Relaxed structures: Hf2SSe3

In Hf2SSe3, one Se atom in 12 (site 1 of 3) was replaced by Sb or Te. All runs used one cell of 24 atoms, in which the atoms and the lattice relaxed.

Sb substituting for Se (site 1 of 3) in Hf2SSe3 (Pm), 1 in 12, relaxed in r2SCAN+D3(BJ) (VASP):
24
Lattice="-6.1783 0 -6.4884 6.0694 0 -6.3852 6.1239 -7.4305 0.0516" pbc="T T T"
Se 1.417 -1.858 -11.804
Se 4.437 -7.425 -10.66
Se 4.437 -3.72 -10.66
Hf 5.996 -5.573 -9.56
Hf -0.119 -1.865 -9.63
Se 1.471 -3.714 -8.599
Se 1.472 -0.009 -8.59
S 4.623 -1.88 -7.459
S -1.501 -1.835 -7.511
S 4.624 -5.573 -7.425
Hf -0.156 -3.699 -6.463
Hf -0.093 -0.007 -6.457
Hf 6.031 -3.708 -6.405
Hf 5.968 -0.016 -6.411
Sb 1.761 -5.573 -5.39
Se 1.471 -1.857 -5.368
Se 7.61 -5.573 -5.325
Se 4.491 -7.422 -4.228
Se 4.491 -3.724 -4.228
Hf 6.078 -5.573 -3.154
Hf -0.065 -1.85 -3.193
Se 1.527 -3.706 -2.153
Se 1.526 -0.001 -2.162
S 4.684 -5.573 -1.027

Sb substituting for Se (site 1 of 3) in Hf2SSe3 (Pm), 1 in 12, relaxed in rev-vdW-DF2 (VASP):
24
Lattice="-6.1429 0 -6.4448 6.0704 0 -6.3763 6.1066 -7.4012 0.0343" pbc="T T T"
Se 1.482 -1.843 -11.754
Se -1.697 -0.003 -10.668
Se 4.41 -3.698 -10.633
Hf -0.091 -1.859 -9.591
Hf 5.992 -5.551 -9.541
Se 1.528 -3.699 -8.552
Se 1.529 -0.006 -8.558
S -1.506 -1.828 -7.482
S 4.603 -5.551 -7.414
S 4.601 -1.873 -7.448
Hf -0.149 -3.683 -6.433
Hf 6.035 -3.696 -6.4
Hf -0.072 -0.005 -6.435
Hf 5.958 -0.018 -6.399
Sb 1.805 -5.551 -5.362
Se 7.644 -5.551 -5.318
Se 1.518 -1.857 -5.343
Se 4.459 -7.388 -4.235
Se 4.459 -3.714 -4.235
Hf 6.078 -5.551 -3.157
Hf -0.055 -1.841 -3.181
Se 1.565 -3.695 -2.148
Se 1.564 -0.002 -2.142
S 4.642 -5.551 -1.046

Te substituting for Se (site 1 of 3) in Hf2SSe3 (Pm), 1 in 12, relaxed in r2SCAN+D3(BJ) (VASP):
24
Lattice="-6.2326 0 -6.4705 6.192 0 -6.4328 6.2123 -7.4517 0.0189" pbc="T T T"
Se 1.48 -1.868 -11.833
Se 4.584 -7.442 -10.733
Se 4.584 -3.735 -10.733
Hf -0.057 -1.861 -9.66
Hf 6.125 -5.589 -9.611
Se 1.51 -3.719 -8.617
Se 1.515 -0.003 -8.596
S 4.77 -5.589 -7.486
S 4.756 -1.888 -7.517
S -1.456 -1.838 -7.536
Hf -0.114 -3.695 -6.487
Hf -0.066 0 -6.464
Hf 6.098 -0.03 -6.468
Hf 6.147 -3.726 -6.445
Te 1.747 -5.589 -5.394
Se 7.722 -5.589 -5.355
Se 1.5 -1.858 -5.382
Se 4.61 -3.718 -4.266
Se -1.602 -0.008 -4.285
Hf 6.172 -5.589 -3.192
Hf -0.036 -1.865 -3.209
Se 1.531 -0.007 -2.166
Se 1.536 -3.723 -2.144
S 4.79 -5.589 -1.053

Te substituting for Se (site 1 of 3) in Hf2SSe3 (Pm), 1 in 12, relaxed in rev-vdW-DF2 (VASP):
24
Lattice="-6.1917 0 -6.4519 6.1545 0 -6.4174 6.1731 -7.4321 0.0173" pbc="T T T"
Se 1.511 -1.859 -11.804
Se 4.517 -7.425 -10.704
Se 4.517 -3.723 -10.704
Hf 6.083 -5.574 -9.588
Hf -0.051 -1.857 -9.634
Se 1.541 -3.71 -8.59
Se 1.547 -0.002 -8.575
S 4.711 -5.574 -7.466
S 4.696 -1.886 -7.5
S -1.477 -1.83 -7.517
Hf -0.123 -3.686 -6.469
Hf 6.05 -0.03 -6.452
Hf 6.11 -3.716 -6.43
Hf -0.063 0 -6.448
Te 1.764 -5.574 -5.381
Se 1.53 -1.858 -5.369
Se 7.714 -5.574 -5.343
Se 4.548 -3.708 -4.257
Se -1.625 -0.008 -4.275
Hf 6.137 -5.574 -3.186
Hf -0.032 -1.859 -3.199
Se 1.56 -0.006 -2.155
Se 1.566 -3.714 -2.14
S 4.725 -5.574 -1.056
